Relaxed structures: WNi3

In WNi3, every Ni atom was replaced by Fe, Ir or Pt. Each began in the structure of WNi3, and the atoms and the lattice relaxed within its symmetry.

WNi3 (Pm-3m), spin-polarized, relaxed in rev-vdW-DF2 (VASP):
{"group": "Pm-3m", "cell": {"a": 3.621}, "sites": [["Ni", "3c", 0, 0.5, 0.5], ["W", "1a", 0, 0, 0]]}

WNi3 (Pm-3m), spin-polarized, relaxed in OFR2 (VASP):
{"group": "Pm-3m", "cell": {"a": 3.602}, "sites": [["Ni", "3c", 0, 0.5, 0.5], ["W", "1a", 0, 0, 0]]}

WNi3 (Pm-3m), spin-polarized, relaxed in HSE06 (our DFT code):
{"group": "Pm-3m", "cell": {"a": 3.607}, "sites": [["Ni", "3c", 0, 0.5, 0.5], ["W", "1a", 0, 0, 0]]}

WNi3 (Pm-3m), spin-polarized, relaxed in HISS (our DFT code):
{"group": "Pm-3m", "cell": {"a": 3.59}, "sites": [["Ni", "3c", 0, 0.5, 0.5], ["W", "1a", 0, 0, 0]]}

WFe3 (Pm-3m), spin-polarized, relaxed in r2SCAN (our DFT code):
{"group": "Pm-3m", "cell": {"a": 3.631}, "sites": [["Fe", "3c", 0, 0.5, 0.5], ["W", "1a", 0, 0, 0]]}

WFe3 (Pm-3m), spin-polarized, relaxed in rev-vdW-DF2 (VASP):
{"group": "Pm-3m", "cell": {"a": 3.588}, "sites": [["Fe", "3c", 0, 0.5, 0.5], ["W", "1a", 0, 0, 0]]}

WFe3 (Pm-3m), spin-polarized, relaxed in OFR2 (VASP):
{"group": "Pm-3m", "cell": {"a": 3.58}, "sites": [["Fe", "3c", 0, 0.5, 0.5], ["W", "1a", 0, 0, 0]]}

WFe3 (Pm-3m), spin-polarized, relaxed in HISS (our DFT code) (doubtful):
{"group": "Pm-3m", "cell": {"a": 3.9}, "sites": [["Fe", "3c", 0, 0.5, 0.5], ["W", "1a", 0, 0, 0]]}

WIr3 (Pm-3m), relaxed in OFR2 (VASP):
{"group": "Pm-3m", "cell": {"a": 3.863}, "sites": [["Ir", "3c", 0, 0.5, 0.5], ["W", "1a", 0, 0, 0]]}

WIr3 (Pm-3m), relaxed in HISS (our DFT code):
{"group": "Pm-3m", "cell": {"a": 3.839}, "sites": [["Ir", "3c", 0, 0.5, 0.5], ["W", "1a", 0, 0, 0]]}

WPt3 (Pm-3m), relaxed in rev-vdW-DF2 (VASP):
{"group": "Pm-3m", "cell": {"a": 3.947}, "sites": [["Pt", "3c", 0, 0.5, 0.5], ["W", "1a", 0, 0, 0]]}

WPt3 (Pm-3m), relaxed in OFR2 (VASP):
{"group": "Pm-3m", "cell": {"a": 3.929}, "sites": [["Pt", "3c", 0, 0.5, 0.5], ["W", "1a", 0, 0, 0]]}

WPt3 (Pm-3m), relaxed in HISS (our DFT code):
{"group": "Pm-3m", "cell": {"a": 3.919}, "sites": [["Pt", "3c", 0, 0.5, 0.5], ["W", "1a", 0, 0, 0]]}

WPt3 (Pm-3m), held on the lattice of WNi3, relaxed in r2SCAN (our DFT code):
{"group": "Pm-3m", "cell": {"a": 3.612}, "sites": [["Pt", "3c", 0, 0.5, 0.5], ["W", "1a", 0, 0, 0]]}

WPt3 (started in Pm-3m), held on the lattice of WNi3, relaxed in PBEsol (our DFT code):
{"group": "R-3m", "cell": {"a": 5.091, "c": 6.234}, "sites": [["Pt", "9e", 0, 0.5, 0], ["W", "3a", 0, 0, 0]]}

WPt3 (Pm-3m), held on the lattice of WNi3, relaxed in rev-vdW-DF2 (VASP):
{"group": "Pm-3m", "cell": {"a": 3.621}, "sites": [["Pt", "3c", 0, 0.5, 0.5], ["W", "1a", 0, 0, 0]]}

WPt3 (Pm-3m), held on the lattice of WNi3, relaxed in OFR2 (VASP):
{"group": "Pm-3m", "cell": {"a": 3.602}, "sites": [["Pt", "3c", 0, 0.5, 0.5], ["W", "1a", 0, 0, 0]]}

WPt3 (Pm-3m), held on the lattice of WNi3, relaxed in HSE06 (our DFT code):
{"group": "Pm-3m", "cell": {"a": 3.607}, "sites": [["Pt", "3c", 0, 0.5, 0.5], ["W", "1a", 0, 0, 0]]}

WPt3 (Pm-3m), held on the lattice of WNi3, relaxed in HISS (our DFT code):
{"group": "Pm-3m", "cell": {"a": 3.59}, "sites": [["Pt", "3c", 0, 0.5, 0.5], ["W", "1a", 0, 0, 0]]}
